Relaxed structures: IrNiGe2

One point defect at a time was put into IrNiGe2: Ge vacancy (next to 2 Ge, 4 Ir and 2 Ni); Ge vacancy (next to 2 Ge, 2 Ir and 4 Ni). The perfect cell has 32 atoms. Its lattice was held, and the atoms relaxed.

IrNiGe2 (Pmc21), relaxed in r2SCAN:
{"group": "Pmc2_1", "cell": {"a": 3.527, "b": 6.022, "c": 5.453}, "sites": [["Ge", "2a", 0, 0.3218, 0.3143], ["Ge", "2b", 0.5, 0.1577, 0.6906], ["Ir", "2b", 0.5, 0.4447, 0.0049], ["Ni", "2a", 0, 0.0526, 0.0002]]}

IrNiGe2 (Pmc21), relaxed in PBEsol:
{"group": "Pmc2_1", "cell": {"a": 3.521, "b": 5.966, "c": 5.437}, "sites": [["Ge", "2a", 0, 0.3216, 0.3163], ["Ge", "2b", 0.5, 0.154, 0.6896], ["Ir", "2b", 0.5, 0.4424, 0.0069], ["Ni", "2a", 0, 0.0562, 0.997]]}

A neutral Ge vacancy (next to 2 Ge, 4 Ir and 2 Ni) in IrNiGe2 (Pmc21), 32-atom cell, relaxed in r2SCAN:
31
Lattice="0 6.0224 5.453 0 -6.0224 5.453 7.0546 0 5.453" pbc="T T T"
Ni 0 -0.388 2.652
Ge 0 -4.135 3.77
Ge 1.728 -0.901 4.378
Ir 1.761 -3.322 5.421
Ni 0 0.335 5.444
Ir 1.821 2.697 5.403
Ni 0 -5.719 5.477
Ni 3.553 0.294 5.451
Ge 0 -1.892 6.445
Ge 0 4.029 6.388
Ge 3.503 -1.994 6.562
Ge 3.552 4.029 6.562
Ge 1.774 0.951 7.117
Ge 1.687 -5.025 7.205
Ge 5.368 0.998 7.205
Ir 1.633 -2.695 8.154
Ir 5.357 -2.694 8.152
Ni 0 -0.309 8.2
Ni 3.542 -0.302 8.184
Ir 1.697 3.328 8.152
Ir 5.421 3.327 8.154
Ni 3.513 5.72 8.184
Ge 3.509 -4.054 9.171
Ge 3.546 1.969 9.171
Ge 5.326 -0.901 9.831
Ge 1.742 -0.963 9.868
Ge 5.313 5.059 9.868
Ir 5.294 -3.322 10.874
Ni 3.502 0.294 10.904
Ir 5.234 2.697 10.856
Ge 5.28 0.951 12.57

A neutral Ge vacancy (next to 2 Ge, 4 Ir and 2 Ni) in IrNiGe2 (Pmc21), 32-atom cell, relaxed in PBEsol:
31
Lattice="0 5.9663 5.4373 0 -5.9663 5.4373 7.043 0 5.4373" pbc="T T T"
Ni 0 -0.376 2.695
Ge 1.743 -0.861 4.372
Ir 1.734 -3.302 5.394
Ni 0 0.393 5.395
Ir 1.72 2.628 5.364
Ni 0 -5.633 5.487
Ni 3.563 0.315 5.457
Ge 0 -1.834 6.397
Ge 0 4.043 6.404
Ge 3.513 -2.006 6.502
Ge 3.53 3.96 6.502
Ge 1.765 0.912 7.106
Ge 1.693 -4.997 7.193
Ge 5.35 0.969 7.193
Ir 1.605 -2.665 8.123
Ir 5.332 -2.657 8.119
Ir 1.711 3.309 8.119
Ir 5.438 3.301 8.123
Ni 0 -0.336 8.201
Ni 3.523 -0.34 8.164
Ni 3.52 5.627 8.164
Ge 3.488 -4.002 9.158
Ge 0 1.859 9.164
Ge 3.555 1.964 9.158
Ge 1.742 -0.942 9.848
Ge 5.3 -0.861 9.809
Ge 5.301 5.024 9.848
Ir 5.309 -3.302 10.831
Ir 5.322 2.628 10.801
Ni 3.48 0.315 10.894
Ge 5.278 0.912 12.544

A neutral Ge vacancy (next to 2 Ge, 2 Ir and 4 Ni) in IrNiGe2 (Pmc21), 32-atom cell, relaxed in r2SCAN:
31
Lattice="0 6.0224 5.453 0 -6.0224 5.453 7.0546 0 5.453" pbc="T T T"
Ge 0.08 1.885 3.665
Ge 0.004 -4.063 3.769
Ge 1.764 -0.943 4.409
Ir 1.764 2.711 5.418
Ir 1.764 -3.281 5.452
Ni 3.536 0.295 5.451
Ge 3.556 -1.967 6.469
Ge 0.025 4.152 6.502
Ge 3.503 4.152 6.502
Ge 5.32 0.933 7.127
Ge 1.764 0.958 7.132
Ir 5.268 -2.724 8.142
Ir 1.764 -2.645 8.147
Ir 5.314 3.299 8.142
Ir 1.764 3.361 8.143
Ni 3.535 -0.301 8.16
Ni 6.993 -0.346 8.285
Ni 3.588 5.676 8.285
Ge 3.447 -4.138 9.118
Ge 3.523 1.959 9.222
Ge 5.269 -0.967 9.842
Ge 5.313 5.056 9.842
Ge 1.764 -0.886 9.88
Ni 6.99 -5.705 10.887
Ir 5.205 -3.338 10.86
Ni 3.592 0.317 10.887
Ni 7.046 0.295 10.904
Ir 5.377 2.684 10.86
Ge 7.026 -1.967 11.922
Ge 5.262 0.933 12.58
Ni 7.046 -0.301 13.613

A neutral Ge vacancy (next to 2 Ge, 2 Ir and 4 Ni) in IrNiGe2 (Pmc21), 32-atom cell, relaxed in PBEsol:
31
Lattice="0 5.9663 5.4373 0 -5.9663 5.4373 7.043 0 5.4373" pbc="T T T"
Ge 0.088 1.862 3.636
Ge 1.761 -0.92 4.41
Ir 1.761 -3.31 5.426
Ni 3.529 0.316 5.448
Ir 1.761 2.671 5.392
Ge 3.543 -1.956 6.425
Ge 0.025 4.115 6.476
Ge 3.496 4.115 6.476
Ge 1.761 0.926 7.118
Ge 5.308 0.904 7.115
Ir 5.252 -2.678 8.109
Ir 1.761 -2.596 8.113
Ni 3.531 -0.326 8.148
Ir 1.761 3.34 8.116
Ir 5.313 3.289 8.109
Ni 6.992 -0.366 8.273
Ni 3.572 5.6 8.273
Ge 3.434 -4.104 9.073
Ge 7.039 -4.029 9.178
Ge 3.526 1.938 9.178
Ge 5.247 -0.928 9.828
Ge 5.318 5.038 9.828
Ge 1.761 -0.848 9.859
Ir 5.187 -3.32 10.817
Ir 5.378 2.646 10.817
Ni 7.003 -5.616 10.891
Ni 7.035 0.316 10.885
Ni 3.561 0.351 10.891
Ge 7.022 -1.956 11.863
Ge 5.256 0.904 12.552
Ni 7.034 -0.326 13.586
